Tetragonal EuY2S4 from first principles

The starting structure is Materials Project mp-38971.

VASP relaxed the atoms and the lattice in PBE+U, with PBE PAW potentials (S, Y_sv, Eu), a 520 eV cutoff, Gaussian smearing of 0.05 eV, U = 6 eV on Eu f and 4×4×4 k-points along the computed cell's own vectors. The spins are collinear and spin–orbit coupling is left out, so no moment has an orbital part. An atom's moment is the part within a sphere round it, so the atoms' moments needn't add up to the cell's. In a test, a search of spin orders like the one below ended with antiparallel spins for three in four known antiferromagnets, and with parallel ones for seven in eight ferromagnets.

Computing times, on virtual CPUs of a shared Intel Xeon server
Method | k-points | Work | Runs | Total CPU time
PBE+U (VASP) | 4×4×4 | 1 cell of 14 atoms, relaxed | 5 | 4.3 h
A total includes any relaxation, mostly from another method's geometry, and further runs for band edges, spin states, other properties or references, whose cells and meshes can differ.

The PBE+U formation energy is against the pure elements, each relaxed by the same method. It includes the fitted corrections of Wang et al. (2021) that the Materials Project uses: −0.503 eV for each S. In a test on known compounds, such values lay typically 0.05 eV per atom from measured enthalpies, and over 0.18 in one case of ten. It doesn't show whether the crystal is stable against other compounds.

The crystal is tetragonal (I-42d). Its 14-atom cell in POSCAR format:
EuY2S4
1.0
-4.2504 4.2504 4.2339
4.2504 -4.2504 4.2339
4.2504 4.2504 -4.2339
S Y Eu
8 4 2
Direct
0.6366 0.89 0.3991
0.64 0.8866 0.8991
0.7625 0.3634 0.2534
0.9875 0.7409 0.1009
0.1134 0.0125 0.7534
0.2591 0.36 0.2466
0.11 0.5091 0.7466
0.4909 0.2375 0.6009
0.7547 0.625 0.6297
0.875 0.2453 0.8703
0.9953 0.125 0.3703
0.375 0.0047 0.1297
0.25 0.75 0.5
0.5 0.5 0

Spin moments in μB, in the same order of atoms:
PBE+U: −0.02 −0.02 −0.02 −0.02 −0.02 −0.02 −0.02 −0.02 0.00 0.00 0.00 0.00 6.71 6.71

Property | Method and value
Net spin moment of the 14-atom cell | PBE+U gives 14.00 μB
Formation energy | PBE+U gives −2.362 eV/atom
Volume | PBE+U gives 21.85 Å³ per atom

In PBE+U the state given has parallel spins, and a gap at the computed k-points. Its spins started with sizes of 7 μB on Eu. The crystal was first relaxed from a start with parallel spins, and two other patterns of signs were then tried at that geometry. The first state is the one given. The nearest other had antiparallel spins that cancel, and lay within 1 meV per atom of Eu of it, above or below. So small a difference leaves the true order open. The relaxation kept the symmetry of the atoms and their starting spins. Any distortions of under 0.02 Å were then averaged out.